Relaxed structures: Zr2N2Te

A uniaxial stress strained Zr2N2Te along [11-20]. Positive strain is tensile. Indices refer to the conventional cell of the ordered crystal (P-3m1). The atoms and the rest of the lattice relaxed, so that the only stress is the imposed one.

Zr2N2Te (P-3m1), -0.75% uniaxial strain along [11-20], relaxed in r2SCAN (VASP):
{"group": "C2/m", "cell": {"a": 6.426, "b": 3.671, "c": 7.101, "beta": 90.0}, "sites": [["N", "4i", 0.1658, 0.5, 0.3749], ["Te", "2a", 0, 0, 0], ["Zr", "4i", 0.1668, 0.5, 0.6804]]}

Zr2N2Te (P-3m1), -0.75% uniaxial strain along [11-20], relaxed in PBEsol (VASP):
{"group": "C2/m", "cell": {"a": 6.366, "b": 3.635, "c": 7.056, "beta": 90.05}, "sites": [["N", "4i", 0.1656, 0.5, 0.3736], ["Te", "2a", 0, 0, 0], ["Zr", "4i", 0.1668, 0.5, 0.68]]}

Zr2N2Te (P-3m1), +0.75% uniaxial strain along [11-20], relaxed in r2SCAN (VASP):
{"group": "C2/m", "cell": {"a": 6.387, "b": 3.727, "c": 7.079, "beta": 90.0}, "sites": [["N", "4i", 0.1676, 0.5, 0.6251], ["Te", "2a", 0, 0, 0], ["Zr", "4i", 0.1666, 0.5, 0.3198]]}

Zr2N2Te (P-3m1), +0.75% uniaxial strain along [11-20], relaxed in PBEsol (VASP):
{"group": "C2/m", "cell": {"a": 6.322, "b": 3.69, "c": 7.036, "beta": 90.04}, "sites": [["N", "4i", 0.1677, 0.5, 0.6266], ["Te", "2a", 0, 0, 0], ["Zr", "4i", 0.1666, 0.5, 0.3201]]}

Zr2N2Te (P-3m1), +1.5% uniaxial strain along [11-20], relaxed in r2SCAN (VASP):
{"group": "C2/m", "cell": {"a": 6.367, "b": 3.754, "c": 7.068, "beta": 90.0}, "sites": [["N", "4i", 0.1685, 0.5, 0.6251], ["Te", "2a", 0, 0, 0], ["Zr", "4i", 0.1664, 0.5, 0.32]]}

Zr2N2Te (P-3m1), +1.5% uniaxial strain along [11-20], relaxed in PBEsol (VASP):
{"group": "C2/m", "cell": {"a": 6.3, "b": 3.718, "c": 7.027, "beta": 90.08}, "sites": [["N", "4i", 0.1688, 0.5, 0.6267], ["Te", "2a", 0, 0, 0], ["Zr", "4i", 0.1665, 0.5, 0.3203]]}

Zr2N2Te (P-3m1), +1.5% uniaxial strain along [11-20], other dimensions held, relaxed in r2SCAN (VASP):
{"group": "C2/m", "cell": {"a": 6.406, "b": 3.754, "c": 7.09, "beta": 90.0}, "sites": [["N", "4i", 0.1679, 0.5, 0.3752], ["Te", "2a", 0, 0, 0], ["Zr", "4i", 0.1665, 0.5, 0.6794]]}

Zr2N2Te (P-3m1), +1.5% uniaxial strain along [11-20], other dimensions held, relaxed in PBEsol (VASP):
{"group": "C2/m", "cell": {"a": 6.344, "b": 3.718, "c": 7.045, "beta": 90.0}, "sites": [["N", "4i", 0.168, 0.5, 0.3736], ["Te", "2a", 0, 0, 0], ["Zr", "4i", 0.1666, 0.5, 0.6791]]}
